Bi2PtSnO6 (R-3)

Bi2PtSnO6 was built from La2PtSnO6 (R-3; itself made from LaNiO3 by substitution) by replacing La by Bi.

We optimised the atoms and lattice with plane-wave PBEsol in VASP, keeping the symmetry. For comparison we relaxed it with the machine-learned potential SevenNet-0.

Computing times, on virtual CPUs of a shared server
Method | k-points | One run
PBEsol (VASP) | 7×7×7 | 2.9 min on 6 CPUs
LAK (VASP) | 7×7×7 | 17 min on 2 CPUs
SevenNet-0 | n/a | under 1 s on 1 CPU
One run is the wall time to compute the 10-atom cell from scratch, at fixed geometry with those k-points, plus any analysis of its bands, orbitals and charges, which differs between methods.

The density of states is a broadened average over interpolated bands, and can be 20% or more from the value at the Fermi level itself.

data_Bi2PtSnO6
_symmetry_space_group_name_H-M 'R-3'
_symmetry_Int_Tables_number 148
_cell_length_a 5.86
_cell_length_b 5.86
_cell_length_c 14.413
_cell_angle_alpha 90
_cell_angle_beta 90
_cell_angle_gamma 120
loop_
_atom_site_label
_atom_site_fract_x
_atom_site_fract_y
_atom_site_fract_z
O1 0.0649 0.3015 0.0997
Sn1 0 0 0
Bi1 0 0 0.2188
Pt1 0 0 0.5

Formation energy (eV/atom): PBEsol gives −1.028, SevenNet-0 gives −1.024
Volume per atom (Å³): PBEsol gives 14.29, SevenNet-0 gives 14.31
Density of states at E_F (states/eV per atom): PBEsol gives 0.28
Highest phonon at Γ (cm⁻¹): SevenNet-0 gives 494

It has no band gap in PBEsol, and the states at the Fermi level are mainly Pt d and O p. Local-orbital PBE in the program CP2K disagrees on the band gap, giving 0.59 eV.

At 0 K, local-orbital PBE in the program CP2K finds no imaginary vibration at the zone centre, though SevenNet-0 finds it unstable, with imaginary vibration at the zone centre (down to 100i cm⁻¹).